Crystal record: TlTeS (P21/c)

TlTeS was built from InTeS (P21/c) by replacing In by Tl.

VASP relaxed the cell in r2SCAN, with PBE PAW potentials (S, Te, Tl_d), a 450 eV cutoff, Gaussian smearing of 0.1 eV. A copy was also relaxed with PBEsol (VASP), the machine-learned potential PET-OMAD-S and revTPSS (VASP).

Computing times, on virtual CPUs of a shared AMD EPYC server
Method | k-points | One run
r2SCAN (VASP) | 5×6×4 | 2.8 min on 8 CPUs
PBEsol (VASP) | 5×6×4 | 2.4 min on 4 CPUs
MVS (VASP) | 5×6×4 | 3.6 min on 6 CPUs
revTPSS (VASP) | 5×6×4 | 2.9 min on 12 CPUs
PET-OMAD-S | n/a | under 1 s on 1 CPU
One run is the wall time to compute the 12-atom cell from scratch, at fixed geometry with those k-points, plus any analysis of its bands, orbitals and charges, which differs between methods.

The formation energy's elemental references include the S8 molecule. Optical values are for the mean permittivity over polarisations, from direct transitions, broadened by 0.1 eV or more, and lack excitons, local fields and phonons. They have a k-mesh of their own (8×8×6), which can leave them a few per cent off. Free electrons have Gaussian fillings of 0.2 eV here, and an assumed damping of 0.1 eV. In tests on known metals, the reflectance of orange or red light was typically 5 points off, but up to 30 in coloured ones such as copper and gold. In tests on known crystals, the index and extinction at 193 nm were typically 0.1 off, and at times 0.6. The density of states is a broadened average over interpolated bands, and can be 20% or more from the value at the Fermi level itself.

The crystal is monoclinic (P21/c). Its primitive cell in POSCAR format:
TlTeS
1.0
7.2588 0 -0.0087
0 5.8458 0
-0.1534 0 8.3832
S Tl Te
4 4 4
Direct
0.0662 0.2468 0.3766
0.9338 0.7532 0.6234
0.9338 0.7468 0.1234
0.0662 0.2532 0.8766
0.1449 0.7146 0.876
0.8551 0.2854 0.124
0.8551 0.2146 0.624
0.1449 0.7854 0.376
0.4785 0.1781 0.1132
0.5215 0.8219 0.8868
0.5215 0.6781 0.3868
0.4785 0.3219 0.6132

Property | r2SCAN | PBEsol | PET-OMAD-S | revTPSS
Formation energy (eV/atom) | −0.112 | −0.041 | −0.065 | n/a
Volume per atom (Å³) | 29.64 | 27.71 | 27.73 | 28.80
Reflectance at 589 nm (%) | 44.8 | 52.1 | n/a | n/a
Refractive index at 589 nm | 4.10 | 3.64 | n/a | n/a
Extinction coefficient at 193 nm | 1.64 | 1.84 | n/a | n/a
Bulk modulus (GPa) | n/a | n/a | 31 | n/a
Density of states within 0.4 eV of E_F (states/eV per atom) | 0.25 | 0.32 | n/a | 0.27

It has no band gap in r2SCAN, and the states at the Fermi level are mainly Te p.

At 0 K, PET-OMAD-S finds no imaginary vibration in a supercell of 24 atoms.